Relaxed structures: InGaO3

In InGaO3, one In atom in 6 (6-fold site) was replaced by Si or Hg. All runs used one cell of 30 atoms, in which the atoms and the lattice relaxed.

Si substituting for In (6-fold site) in InGaO3 (Cm), 1 in 6, relaxed in PBEsol:
30
Lattice="6.0815 -0.3287 3.1683 -1.3644 6.1677 4.7748 1.3444 -6.169 4.7702" pbc="T T T"
O 1.506 -0.273 1.624
O 3.057 -2.399 3.18
Ga 1.463 -1.348 3.177
O 0.116 2.17 3.151
O 1.77 -4.192 4.492
Ga 4.661 -2.183 4.721
O 1.571 -0.302 4.748
O 4.511 -0.328 4.707
O 1.769 3.999 4.743
Ga 0.164 5.026 4.738
In 1.384 1.843 4.791
In 2.815 -4.297 6.344
O 5.817 -2.445 6.317
O 3.142 -2.137 6.389
Ga 1.487 -1.182 6.404
In 4.444 0.823 6.353
Ga 3.289 3.979 6.354
O 2.79 2.044 6.584
O 0.349 1.971 6.657
In 5.967 -5.235 7.906
O 1.639 0.023 7.945
Si 1.531 1.945 7.941
O 4.521 3.91 7.905
O 4.262 -4.101 7.988
Ga 4.576 -2.177 7.959
O 4.75 -0.321 7.977
O 2.844 2.044 9.288
O 5.859 -2.338 9.585
In 4.543 0.884 9.578
O 4.323 -0.354 11.152

Hg substituting for In (6-fold site) in InGaO3 (Cm), 1 in 6, spin-polarized, relaxed in PBEsol:
30
Lattice="6.0643 -0.0232 3.2321 -1.051 6.1192 4.8713 1.0114 -6.1469 4.8983" pbc="T T T"
O 1.301 -0.237 1.635
O 3.03 -2.097 3.244
Ga 1.347 -1.243 3.257
O 0.436 2.114 3.27
O 4.216 -0.108 4.841
O 1.964 4.107 4.847
Ga 4.517 -1.981 4.87
O 1.335 -0.233 4.859
In 1.793 1.902 4.874
Ga 0.297 4.894 4.882
O 1.337 -3.841 5.083
O 3.306 2.297 6.321
In 2.802 -4.256 6.526
O 3.015 -2.049 6.525
O 5.655 -1.899 6.498
Ga 1.353 -1.246 6.468
In 4.867 0.931 6.471
O 0.37 2.081 6.473
Ga 3.442 4.18 6.478
O 4.222 -3.876 8.132
Ga 4.374 -1.935 8.092
O 1.187 -0.263 8.142
O 4.107 -0.047 8.073
Hg 1.758 1.839 8.147
O 4.631 4.168 8.108
In 5.889 -5.146 8.16
O 5.59 -1.691 9.719
In 4.867 0.767 9.765
O 3.237 2.196 9.811
O 4.126 -0.091 11.455
